Relaxed structures: C10H8N6

Shear strain was applied to C10H8N6 between [100] and [010]. The strain is the decrease of the right angle between them, in hundredths of a radian. Only the atoms relaxed in the strained cells.

C10H8N6 (P21/c), relaxed in HSE06+D3 (VASP):
{"group": "P2_1/c", "cell": {"a": 7.122, "b": 5.152, "c": 13.272, "beta": 100.2}, "sites": [["C", "4e", 0.0689, 0.0224, 0.3698], ["C", "4e", 0.1572, 0.7128, 0.9174], ["C", "4e", 0.3797, 0.1295, 0.1348], ["C", "4e", 0.4272, 0.5959, 0.3466], ["C", "4e", 0.4915, 0.0998, 0.5372], ["H", "4e", 0.0826, 0.6191, 0.3795], ["H", "4e", 0.1411, 0.713, 0.9975], ["H", "4e", 0.2747, 0.0257, 0.1684], ["H", "4e", 0.3349, 0.0315, 0.7959], ["N", "4e", 0.0024, 0.7078, 0.1674], ["N", "4e", 0.3303, 0.1816, 0.5626], ["N", "4e", 0.3564, 0.7321, 0.9091]]}

C10H8N6 (P21/c), relaxed in rVV10 (our DFT code):
{"group": "P2_1/c", "cell": {"a": 7.035, "b": 5.152, "c": 13.015, "beta": 100.09}, "sites": [["C", "4e", 0.0624, 0.0189, 0.3688], ["C", "4e", 0.1499, 0.7191, 0.9172], ["C", "4e", 0.3758, 0.1205, 0.1359], ["C", "4e", 0.4273, 0.585, 0.3454], ["C", "4e", 0.4906, 0.1016, 0.5373], ["H", "4e", 0.0746, 0.612, 0.3777], ["H", "4e", 0.1342, 0.7211, 0.9995], ["H", "4e", 0.2685, 0.0143, 0.1697], ["H", "4e", 0.3335, 0.0456, 0.7946], ["N", "4e", 0.0062, 0.7074, 0.1702], ["N", "4e", 0.3251, 0.1853, 0.5632], ["N", "4e", 0.3542, 0.7387, 0.9086]]}

C10H8N6 (P21/c), relaxed in r2SCAN+D3(BJ) (our DFT code):
{"group": "P2_1/c", "cell": {"a": 7.002, "b": 5.17, "c": 13.009, "beta": 100.3}, "sites": [["C", "4e", 0.0638, 0.0178, 0.3688], ["C", "4e", 0.151, 0.7175, 0.9177], ["C", "4e", 0.3765, 0.1245, 0.135], ["C", "4e", 0.4268, 0.5885, 0.3466], ["C", "4e", 0.4906, 0.1008, 0.537], ["H", "4e", 0.0756, 0.6154, 0.3784], ["H", "4e", 0.1348, 0.718, 0.9994], ["H", "4e", 0.2695, 0.0205, 0.169], ["H", "4e", 0.3324, 0.041, 0.7964], ["N", "4e", 0.0045, 0.7037, 0.1706], ["N", "4e", 0.326, 0.1829, 0.5629], ["N", "4e", 0.3546, 0.7372, 0.9095]]}

C10H8N6 (P21/c), relaxed in r2SCAN+D4 (our DFT code):
{"group": "P2_1/c", "cell": {"a": 6.997, "b": 5.188, "c": 13.082, "beta": 100.27}, "sites": [["C", "4e", 0.0641, 0.0213, 0.3686], ["C", "4e", 0.1504, 0.714, 0.9171], ["C", "4e", 0.3767, 0.1272, 0.1345], ["C", "4e", 0.4264, 0.5922, 0.3468], ["C", "4e", 0.4907, 0.1001, 0.5369], ["H", "4e", 0.0747, 0.6203, 0.3775], ["H", "4e", 0.1331, 0.7151, 0.9981], ["H", "4e", 0.2698, 0.0233, 0.1683], ["H", "4e", 0.332, 0.0359, 0.7965], ["N", "4e", 0.0034, 0.707, 0.1705], ["N", "4e", 0.326, 0.1821, 0.5625], ["N", "4e", 0.3542, 0.7346, 0.9095]]}

C10H8N6 (P21/c), +1.12% shear strain between [100] and [010], relaxed in HSE06+D3 (VASP):
{"group": "P-1", "cell": {"a": 5.154, "b": 7.111, "c": 13.278, "alpha": 79.91, "beta": 89.89, "gamma": 89.36}, "sites": [["C", "2i", 0.0233, 0.0699, 0.6301], ["C", "2i", 0.0984, 0.5757, 0.8458], ["C", "2i", 0.0997, 0.4905, 0.4628], ["C", "2i", 0.1302, 0.382, 0.8652], ["C", "2i", 0.2127, 0.8412, 0.4173], ["C", "2i", 0.289, 0.8449, 0.9166], ["C", "2i", 0.3693, 0.3759, 0.365], ["C", "2i", 0.4005, 0.4921, 0.9628], ["C", "2i", 0.4038, 0.5688, 0.3466], ["C", "2i", 0.4759, 0.0679, 0.1305], ["H", "2i", 0.026, 0.2775, 0.8317], ["H", "2i", 0.0277, 0.3309, 0.2053], ["H", "2i", 0.1211, 0.9206, 0.8786], ["H", "2i", 0.2133, 0.8581, 0.4972], ["H", "2i", 0.288, 0.8611, 0.9967], ["H", "2i", 0.3801, 0.9146, 0.3791], ["H", "2i", 0.4685, 0.3402, 0.7039], ["H", "2i", 0.4723, 0.2696, 0.3312], ["N", "2i", 0.1805, 0.3283, 0.4372], ["N", "2i", 0.2096, 0.999, 0.6675], ["N", "2i", 0.2325, 0.6414, 0.4094], ["N", "2i", 0.2702, 0.6455, 0.9083], ["N", "2i", 0.2912, 0.9968, 0.1675], ["N", "2i", 0.3178, 0.3312, 0.9378]]}

C10H8N6 (P21/c), +1.12% shear strain between [100] and [010], relaxed in rVV10 (our DFT code):
{"group": "P-1", "cell": {"a": 5.152, "b": 7.034, "c": 13.014, "alpha": 79.92, "beta": 89.89, "gamma": 89.36}, "sites": [["C", "2i", 0.0189, 0.0634, 0.631], ["C", "2i", 0.0862, 0.5757, 0.8449], ["C", "2i", 0.1017, 0.4899, 0.4628], ["C", "2i", 0.1205, 0.3783, 0.8643], ["C", "2i", 0.2195, 0.8484, 0.4176], ["C", "2i", 0.2815, 0.8518, 0.9167], ["C", "2i", 0.3793, 0.3731, 0.3638], ["C", "2i", 0.3986, 0.4913, 0.9627], ["C", "2i", 0.4158, 0.5697, 0.3458], ["C", "2i", 0.481, 0.0614, 0.1315], ["H", "2i", 0.014, 0.2717, 0.8307], ["H", "2i", 0.0438, 0.3295, 0.2062], ["H", "2i", 0.1124, 0.9281, 0.8772], ["H", "2i", 0.221, 0.8646, 0.4999], ["H", "2i", 0.2791, 0.8673, 0.999], ["H", "2i", 0.3881, 0.9227, 0.3781], ["H", "2i", 0.4532, 0.3375, 0.7048], ["H", "2i", 0.485, 0.2651, 0.3297], ["N", "2i", 0.1847, 0.3239, 0.4363], ["N", "2i", 0.2083, 0.9953, 0.6702], ["N", "2i", 0.2399, 0.6439, 0.4092], ["N", "2i", 0.2626, 0.6476, 0.9079], ["N", "2i", 0.2932, 0.9925, 0.1702], ["N", "2i", 0.3142, 0.3263, 0.9373]]}

C10H8N6 (P21/c), +1.12% shear strain between [100] and [010], relaxed in r2SCAN+D3(BJ) (our DFT code):
{"group": "P-1", "cell": {"a": 5.172, "b": 6.997, "c": 13.02, "alpha": 79.77, "beta": 89.89, "gamma": 89.36}, "sites": [["C", "2i", 0.018, 0.065, 0.6311], ["C", "2i", 0.0895, 0.5757, 0.8464], ["C", "2i", 0.1009, 0.4898, 0.4631], ["C", "2i", 0.1244, 0.3784, 0.8655], ["C", "2i", 0.2177, 0.8474, 0.418], ["C", "2i", 0.2833, 0.8507, 0.917], ["C", "2i", 0.3753, 0.3733, 0.365], ["C", "2i", 0.3994, 0.4912, 0.963], ["C", "2i", 0.4124, 0.5697, 0.3472], ["C", "2i", 0.4817, 0.0631, 0.1317], ["H", "2i", 0.0199, 0.2719, 0.832], ["H", "2i", 0.0395, 0.3291, 0.2041], ["H", "2i", 0.1163, 0.9271, 0.8776], ["H", "2i", 0.2178, 0.8643, 0.4996], ["H", "2i", 0.2824, 0.8672, 0.9986], ["H", "2i", 0.3843, 0.9217, 0.3787], ["H", "2i", 0.4577, 0.337, 0.7027], ["H", "2i", 0.4788, 0.2654, 0.3309], ["N", "2i", 0.1823, 0.3244, 0.4368], ["N", "2i", 0.2046, 0.9972, 0.6706], ["N", "2i", 0.2383, 0.6434, 0.4102], ["N", "2i", 0.2641, 0.6471, 0.9089], ["N", "2i", 0.2965, 0.9948, 0.1707], ["N", "2i", 0.3165, 0.3268, 0.9378]]}

C10H8N6 (P21/c), +1.12% shear strain between [100] and [010], relaxed in r2SCAN+D4 (our DFT code):
{"group": "P-1", "cell": {"a": 5.183, "b": 7.004, "c": 13.07, "alpha": 79.66, "beta": 89.89, "gamma": 89.36}, "sites": [["C", "2i", 0.0203, 0.0652, 0.6311], ["C", "2i", 0.0921, 0.5765, 0.8466], ["C", "2i", 0.1005, 0.49, 0.4631], ["C", "2i", 0.1264, 0.3794, 0.8658], ["C", "2i", 0.2154, 0.8476, 0.4177], ["C", "2i", 0.2857, 0.851, 0.9166], ["C", "2i", 0.3736, 0.3743, 0.3654], ["C", "2i", 0.3999, 0.4915, 0.963], ["C", "2i", 0.41, 0.5705, 0.3475], ["C", "2i", 0.4794, 0.0634, 0.1317], ["H", "2i", 0.022, 0.2733, 0.8323], ["H", "2i", 0.036, 0.3283, 0.204], ["H", "2i", 0.1194, 0.9275, 0.8771], ["H", "2i", 0.2159, 0.8647, 0.4989], ["H", "2i", 0.2843, 0.8677, 0.9979], ["H", "2i", 0.3812, 0.9221, 0.3782], ["H", "2i", 0.461, 0.3361, 0.7026], ["H", "2i", 0.4772, 0.2668, 0.3314], ["N", "2i", 0.1818, 0.325, 0.4371], ["N", "2i", 0.2067, 0.9975, 0.6704], ["N", "2i", 0.2366, 0.6438, 0.4102], ["N", "2i", 0.2659, 0.6475, 0.9089], ["N", "2i", 0.2945, 0.9951, 0.1706], ["N", "2i", 0.3172, 0.3274, 0.938]]}

C10H8N6 (P21/c), +2.25% shear strain between [100] and [010], relaxed in HSE06+D3 (VASP):
{"group": "P-1", "cell": {"a": 5.154, "b": 7.111, "c": 13.278, "alpha": 79.91, "beta": 89.78, "gamma": 88.71}, "sites": [["C", "2i", 0.0232, 0.071, 0.6301], ["C", "2i", 0.0995, 0.5783, 0.8453], ["C", "2i", 0.0999, 0.4896, 0.4629], ["C", "2i", 0.1305, 0.3842, 0.8653], ["C", "2i", 0.2133, 0.8394, 0.4175], ["C", "2i", 0.2892, 0.8463, 0.9161], ["C", "2i", 0.3696, 0.3728, 0.3651], ["C", "2i", 0.4007, 0.4927, 0.9627], ["C", "2i", 0.405, 0.5653, 0.3471], ["C", "2i", 0.4761, 0.0672, 0.1308], ["H", "2i", 0.0261, 0.3275, 0.2061], ["H", "2i", 0.0261, 0.2803, 0.8321], ["H", "2i", 0.121, 0.9229, 0.8779], ["H", "2i", 0.2138, 0.8568, 0.4974], ["H", "2i", 0.2876, 0.8624, 0.9961], ["H", "2i", 0.3804, 0.9116, 0.3792], ["H", "2i", 0.4668, 0.3449, 0.7033], ["H", "2i", 0.4724, 0.2656, 0.3313], ["N", "2i", 0.1802, 0.3269, 0.4371], ["N", "2i", 0.2101, 0, 0.6677], ["N", "2i", 0.2337, 0.6393, 0.4098], ["N", "2i", 0.2713, 0.6471, 0.9077], ["N", "2i", 0.2921, 0.996, 0.1676], ["N", "2i", 0.3176, 0.3323, 0.9382]]}

C10H8N6 (P21/c), +2.25% shear strain between [100] and [010], relaxed in rVV10 (our DFT code):
{"group": "P-1", "cell": {"a": 5.152, "b": 7.034, "c": 13.014, "alpha": 79.91, "beta": 89.77, "gamma": 88.71}, "sites": [["C", "2i", 0.0188, 0.0646, 0.6308], ["C", "2i", 0.0869, 0.5787, 0.8446], ["C", "2i", 0.102, 0.4892, 0.4628], ["C", "2i", 0.1202, 0.381, 0.8646], ["C", "2i", 0.22, 0.8467, 0.4182], ["C", "2i", 0.2817, 0.8534, 0.9163], ["C", "2i", 0.3794, 0.3706, 0.3636], ["C", "2i", 0.3987, 0.492, 0.9627], ["C", "2i", 0.417, 0.5667, 0.3463], ["C", "2i", 0.4812, 0.0604, 0.1317], ["H", "2i", 0.0133, 0.2751, 0.8313], ["H", "2i", 0.0427, 0.3256, 0.2068], ["H", "2i", 0.1122, 0.9307, 0.8769], ["H", "2i", 0.2209, 0.8632, 0.5004], ["H", "2i", 0.2791, 0.8685, 0.9987], ["H", "2i", 0.3884, 0.92, 0.3787], ["H", "2i", 0.4515, 0.3414, 0.704], ["H", "2i", 0.4847, 0.2619, 0.3293], ["N", "2i", 0.1843, 0.3228, 0.4359], ["N", "2i", 0.209, 0.9973, 0.6704], ["N", "2i", 0.2413, 0.642, 0.4099], ["N", "2i", 0.2637, 0.6494, 0.9073], ["N", "2i", 0.2943, 0.9913, 0.1702], ["N", "2i", 0.3135, 0.3275, 0.9378]]}

C10H8N6 (P21/c), +2.25% shear strain between [100] and [010], relaxed in r2SCAN+D3(BJ) (our DFT code):
{"group": "P-1", "cell": {"a": 5.173, "b": 6.997, "c": 13.02, "alpha": 79.77, "beta": 89.77, "gamma": 88.71}, "sites": [["C", "2i", 0.018, 0.066, 0.6308], ["C", "2i", 0.0906, 0.5787, 0.8459], ["C", "2i", 0.101, 0.4891, 0.4631], ["C", "2i", 0.1245, 0.3811, 0.8657], ["C", "2i", 0.2181, 0.8457, 0.4185], ["C", "2i", 0.2838, 0.8524, 0.9165], ["C", "2i", 0.3751, 0.3708, 0.3647], ["C", "2i", 0.3996, 0.4919, 0.963], ["C", "2i", 0.4132, 0.5667, 0.3476], ["C", "2i", 0.4816, 0.0622, 0.132], ["H", "2i", 0.0196, 0.2754, 0.8323], ["H", "2i", 0.0378, 0.3251, 0.2049], ["H", "2i", 0.1165, 0.9298, 0.8771], ["H", "2i", 0.2178, 0.8629, 0.5], ["H", "2i", 0.2824, 0.8687, 0.9981], ["H", "2i", 0.3845, 0.919, 0.3792], ["H", "2i", 0.4564, 0.341, 0.7021], ["H", "2i", 0.4782, 0.2623, 0.3303], ["N", "2i", 0.1817, 0.3233, 0.4363], ["N", "2i", 0.2054, 0.9986, 0.6705], ["N", "2i", 0.2395, 0.6415, 0.4108], ["N", "2i", 0.2654, 0.6489, 0.9083], ["N", "2i", 0.2972, 0.9937, 0.1708], ["N", "2i", 0.316, 0.328, 0.9382]]}

C10H8N6 (P21/c), +2.25% shear strain between [100] and [010], relaxed in r2SCAN+D4 (our DFT code):
{"group": "P-1", "cell": {"a": 5.184, "b": 7.005, "c": 13.07, "alpha": 79.66, "beta": 89.77, "gamma": 88.71}, "sites": [["C", "2i", 0.02, 0.066, 0.6309], ["C", "2i", 0.093, 0.5796, 0.8461], ["C", "2i", 0.1006, 0.4893, 0.4631], ["C", "2i", 0.1263, 0.3822, 0.8659], ["C", "2i", 0.216, 0.8458, 0.4182], ["C", "2i", 0.286, 0.8526, 0.9163], ["C", "2i", 0.3731, 0.3716, 0.365], ["C", "2i", 0.4, 0.4922, 0.963], ["C", "2i", 0.4105, 0.5674, 0.3477], ["C", "2i", 0.4795, 0.0623, 0.1319], ["H", "2i", 0.0216, 0.2769, 0.8326], ["H", "2i", 0.0345, 0.3241, 0.2047], ["H", "2i", 0.1194, 0.9302, 0.8768], ["H", "2i", 0.2161, 0.8632, 0.4993], ["H", "2i", 0.2843, 0.869, 0.9976], ["H", "2i", 0.3817, 0.9193, 0.3788], ["H", "2i", 0.46, 0.3403, 0.7021], ["H", "2i", 0.476, 0.2635, 0.3306], ["N", "2i", 0.181, 0.3238, 0.4366], ["N", "2i", 0.207, 0.9984, 0.6704], ["N", "2i", 0.2377, 0.6419, 0.4107], ["N", "2i", 0.267, 0.6494, 0.9084], ["N", "2i", 0.2953, 0.9939, 0.1706], ["N", "2i", 0.3167, 0.3287, 0.9384]]}

C10H8N6 (P21/c), +3.38% shear strain between [100] and [010], relaxed in HSE06+D3 (VASP):
{"group": "P-1", "cell": {"a": 5.155, "b": 7.112, "c": 13.278, "alpha": 79.91, "beta": 89.66, "gamma": 88.06}, "sites": [["C", "2i", 0.0226, 0.0719, 0.6299], ["C", "2i", 0.1001, 0.4888, 0.463], ["C", "2i", 0.1004, 0.5808, 0.8449], ["C", "2i", 0.1309, 0.3866, 0.8654], ["C", "2i", 0.2142, 0.8376, 0.4179], ["C", "2i", 0.2891, 0.8477, 0.9157], ["C", "2i", 0.3695, 0.3699, 0.365], ["C", "2i", 0.4009, 0.4934, 0.9627], ["C", "2i", 0.4062, 0.5621, 0.3475], ["C", "2i", 0.4767, 0.0665, 0.131], ["H", "2i", 0.0248, 0.3241, 0.2068], ["H", "2i", 0.0265, 0.2833, 0.8323], ["H", "2i", 0.1205, 0.9253, 0.8776], ["H", "2i", 0.2141, 0.8553, 0.4978], ["H", "2i", 0.2871, 0.8636, 0.9958], ["H", "2i", 0.3813, 0.9086, 0.3797], ["H", "2i", 0.4648, 0.3492, 0.7025], ["H", "2i", 0.4719, 0.262, 0.331], ["N", "2i", 0.1796, 0.3256, 0.4367], ["N", "2i", 0.2103, 0.0013, 0.6677], ["N", "2i", 0.2351, 0.6373, 0.4104], ["N", "2i", 0.2721, 0.6486, 0.9072], ["N", "2i", 0.2935, 0.9952, 0.1677], ["N", "2i", 0.3175, 0.3334, 0.9385]]}

C10H8N6 (P21/c), +3.38% shear strain between [100] and [010], relaxed in rVV10 (our DFT code):
{"group": "P-1", "cell": {"a": 5.153, "b": 7.035, "c": 13.014, "alpha": 79.91, "beta": 89.66, "gamma": 88.06}, "sites": [["C", "2i", 0.0179, 0.0655, 0.6305], ["C", "2i", 0.0875, 0.5816, 0.8443], ["C", "2i", 0.1021, 0.4884, 0.4629], ["C", "2i", 0.12, 0.3835, 0.8649], ["C", "2i", 0.2212, 0.8449, 0.4188], ["C", "2i", 0.2817, 0.8549, 0.9159], ["C", "2i", 0.3788, 0.3679, 0.3632], ["C", "2i", 0.3987, 0.4927, 0.9627], ["C", "2i", 0.4181, 0.5635, 0.3467], ["C", "2i", 0.4818, 0.0595, 0.1319], ["H", "2i", 0.0128, 0.2783, 0.8318], ["H", "2i", 0.0418, 0.3219, 0.2074], ["H", "2i", 0.1118, 0.9332, 0.8766], ["H", "2i", 0.2215, 0.8615, 0.501], ["H", "2i", 0.2788, 0.8698, 0.9984], ["H", "2i", 0.3896, 0.917, 0.3794], ["H", "2i", 0.4498, 0.3458, 0.7033], ["H", "2i", 0.4833, 0.2586, 0.3285], ["N", "2i", 0.1832, 0.3216, 0.4353], ["N", "2i", 0.2087, 0.9985, 0.6703], ["N", "2i", 0.2429, 0.64, 0.4106], ["N", "2i", 0.2646, 0.6511, 0.9068], ["N", "2i", 0.2958, 0.99, 0.1703], ["N", "2i", 0.313, 0.3287, 0.9382]]}

C10H8N6 (P21/c), +3.38% shear strain between [100] and [010], relaxed in r2SCAN+D3(BJ) (our DFT code):
{"group": "P-1", "cell": {"a": 5.173, "b": 6.998, "c": 13.02, "alpha": 79.77, "beta": 89.66, "gamma": 88.06}, "sites": [["C", "2i", 0.0174, 0.0669, 0.6305], ["C", "2i", 0.0915, 0.5817, 0.8455], ["C", "2i", 0.1012, 0.4883, 0.4632], ["C", "2i", 0.1245, 0.3838, 0.8658], ["C", "2i", 0.2191, 0.8439, 0.4192], ["C", "2i", 0.284, 0.854, 0.9161], ["C", "2i", 0.3748, 0.3682, 0.3644], ["C", "2i", 0.3997, 0.4927, 0.9629], ["C", "2i", 0.4143, 0.5636, 0.348], ["C", "2i", 0.4819, 0.0613, 0.1322], ["H", "2i", 0.0193, 0.2787, 0.8327], ["H", "2i", 0.0365, 0.3212, 0.2056], ["H", "2i", 0.1163, 0.9324, 0.8767], ["H", "2i", 0.2181, 0.8612, 0.5006], ["H", "2i", 0.2823, 0.87, 0.9978], ["H", "2i", 0.3854, 0.9161, 0.3799], ["H", "2i", 0.4547, 0.3452, 0.7013], ["H", "2i", 0.4774, 0.259, 0.3296], ["N", "2i", 0.1809, 0.3222, 0.4357], ["N", "2i", 0.2054, 0.9999, 0.6705], ["N", "2i", 0.241, 0.6395, 0.4115], ["N", "2i", 0.2664, 0.6507, 0.9077], ["N", "2i", 0.2983, 0.9926, 0.1709], ["N", "2i", 0.3156, 0.3293, 0.9386]]}

C10H8N6 (P21/c), +3.38% shear strain between [100] and [010], relaxed in r2SCAN+D4 (our DFT code):
{"group": "P-1", "cell": {"a": 5.184, "b": 7.005, "c": 13.07, "alpha": 79.66, "beta": 89.66, "gamma": 88.06}, "sites": [["C", "2i", 0.0196, 0.0669, 0.6306], ["C", "2i", 0.0938, 0.5823, 0.8457], ["C", "2i", 0.1007, 0.4886, 0.4632], ["C", "2i", 0.1265, 0.3847, 0.8661], ["C", "2i", 0.2168, 0.844, 0.4187], ["C", "2i", 0.2859, 0.8541, 0.9159], ["C", "2i", 0.3728, 0.369, 0.3647], ["C", "2i", 0.4001, 0.4929, 0.963], ["C", "2i", 0.4115, 0.5643, 0.3481], ["C", "2i", 0.4801, 0.0615, 0.1322], ["H", "2i", 0.0215, 0.28, 0.833], ["H", "2i", 0.0334, 0.3205, 0.2054], ["H", "2i", 0.1189, 0.9327, 0.8764], ["H", "2i", 0.2164, 0.8616, 0.4998], ["H", "2i", 0.2839, 0.8703, 0.9972], ["H", "2i", 0.3823, 0.9164, 0.3793], ["H", "2i", 0.4585, 0.3444, 0.7015], ["H", "2i", 0.4752, 0.2602, 0.33], ["N", "2i", 0.1802, 0.3227, 0.436], ["N", "2i", 0.2072, 0.9996, 0.6703], ["N", "2i", 0.239, 0.6399, 0.4114], ["N", "2i", 0.2679, 0.651, 0.9078], ["N", "2i", 0.2967, 0.9929, 0.1706], ["N", "2i", 0.3164, 0.3298, 0.9387]]}
